Relaxed structures: HfO2

In HfO2, every Hf atom was replaced by Ti, Zr or Sn. Each began in the structure of HfO2, and the atoms and the lattice relaxed within its symmetry.

TiO2 (P42/nmc), held on the lattice of HfO2, relaxed in PBEsol (Quantum ESPRESSO):
{"group": "P4_2/nmc", "origin": 2, "cell": {"a": 3.566, "c": 5.147}, "sites": [["O", "4d", 0.25, 0.25, 0.4014], ["Ti", "2b", 0.25, 0.75, 0.75]]}
